Relaxed structures: SiBiTe3

In SiBiTe3, every Si atom was replaced by Ge or Sn. Each began in the structure of SiBiTe3, and the atoms and the lattice relaxed within its symmetry.

SiBiTe3 (R-3), relaxed in rev-vdW-DF2 (VASP):
{"group": "R-3", "cell": {"a": 7.332, "c": 21.452}, "sites": [["Bi", "6c", 0, 0, 0.1671], ["Si", "6c", 0, 0, 0.4458], ["Te", "18f", 0.002, 0.673, 0.5937]]}

SiBiTe3 (R-3), relaxed in PBEsol+D3(BJ) (SIESTA):
{"group": "R-3", "cell": {"a": 7.176, "c": 20.242}, "sites": [["Bi", "6c", 0, 0, 0.1665], ["Si", "6c", 0, 0, 0.443], ["Te", "18f", 0.0003, 0.6677, 0.5996]]}

GeBiTe3 (R-3), relaxed in HSE06+D3 (VASP):
{"group": "R-3", "cell": {"a": 7.343, "c": 21.817}, "sites": [["Bi", "6c", 0, 0, 0.1671], ["Ge", "6c", 0, 0, 0.4447], ["Te", "18f", 0.001, 0.3356, 0.5916]]}

GeBiTe3 (R-3), relaxed in PBEsol+D3(BJ) (SIESTA):
{"group": "R-3", "cell": {"a": 7.256, "c": 20.042}, "sites": [["Bi", "6c", 0, 0, 0.165], ["Ge", "6c", 0, 0, 0.4397], ["Te", "18f", 0.0038, 0.3451, 0.398]]}

SnBiTe3 (R-3), relaxed in PBEsol+D3(BJ) (SIESTA):
{"group": "R-3", "cell": {"a": 7.352, "c": 20.597}, "sites": [["Bi", "6c", 0, 0, 0.1634], ["Sn", "6c", 0, 0, 0.4335], ["Te", "18f", 0.0105, 0.3712, 0.3976]]}

GeBiTe3 (R-3), held on the lattice of SiBiTe3, relaxed in HSE06+D3 (VASP):
{"group": "R-3", "cell": {"a": 7.278, "c": 22.024}, "sites": [["Bi", "6c", 0, 0, 0.1669], ["Ge", "6c", 0, 0, 0.4452], ["Te", "18f", 0.0006, 0.3368, 0.5916]]}

GeBiTe3 (R-3), held on the lattice of SiBiTe3, relaxed in rev-vdW-DF2 (VASP):
{"group": "R-3", "cell": {"a": 7.332, "c": 21.454}, "sites": [["Bi", "6c", 0, 0, 0.1664], ["Ge", "6c", 0, 0, 0.4432], ["Te", "18f", 0.0007, 0.6613, 0.4043]]}

GeBiTe3 (R-3), held on the lattice of SiBiTe3, relaxed in PBEsol+D3(BJ) (SIESTA):
{"group": "R-3", "cell": {"a": 7.177, "c": 20.235}, "sites": [["Bi", "6c", 0, 0, 0.1645], ["Ge", "6c", 0, 0, 0.4402], ["Te", "18f", 0.0055, 0.3478, 0.3978]]}
